Computed properties of CaNb2Se6 (C2/m)

CaNb2Se6 was derived from CaNb2O6 (C2/m) by replacing O by Se.

Method
Structure relaxed by r2SCAN in the program VASP. Also run on that structure: the hybrid HSE06 (VASP). Relaxed separately: PBEsol (VASP).

Computing times, on virtual CPUs of a shared AMD EPYC server
Method | k-points | One run
r2SCAN (VASP) | 6×6×3 | not given
r2SCAN (GPAW) | 6×6×3 | 37 min on 8 CPUs
PBEsol (VASP) | 6×6×3 | not given
SCAN (VASP) | 6×6×3 | not given
MS-B86bl (VASP) | 6×6×3 | not given
PBEsol0 (VASP) | 3×3×2 | not given
HSE06 (VASP) | 3×3×2 | not given
One run is the wall time to compute the 9-atom cell from scratch, at fixed geometry with those k-points, plus any analysis of its bands, orbitals and charges, which differs between methods.

A machine-learned potential finds that this structure, once disturbed, distorts and gains at least 23 meV per atom.

Structure
The crystal is monoclinic (C2/m). Its primitive cell in extended XYZ format, in Å:
9
Lattice="6.2747 -2.4192 0.004 6.2747 2.4192 0.004 -3.9595 0 8.3434" pbc="T T T"
Se -2.594 0 5.761
Se 11.183 0 2.59
Se 2.092 0 3.799
Se 6.498 0 4.553
Se 0.681 0 7.494
Se 7.909 0 0.858
Ca 0 0 0
Nb -0.238 0 5.289
Nb 8.827 0 3.062

Ca has 6 Se at 2.92 to 3.04 Å; Nb has 6 Se at 2.39 to 2.93 Å.

Properties
Property | r2SCAN | HSE06 | PBEsol
Band gap (eV) | 0.74 | 1.12 | 0.30
Formation energy (eV/atom) | −1.010 | n/a | −0.798
Volume per atom (Å³) | 28.15 | n/a | 27.00
Bulk modulus (GPa) | 39 | n/a | 34
Harmonic-mean electron mass (m_e) | 1.270 | n/a | 0.986
Harmonic-mean hole mass (m_e) | 0.46 | n/a | 0.28

In r2SCAN the gap is indirect; the valence edge is mainly Se p; the conduction edge is mainly Nb d. The hybrid PBEsol0 in the program VASP disagrees on the band gap, giving 1.75 eV.

Stability
At 0 K, PBEsol finds no imaginary vibration at the zone centre, though the machine-learned potential MACE-MPA-0 finds it unstable, with imaginary vibration at the zone centre (down to 38i cm⁻¹).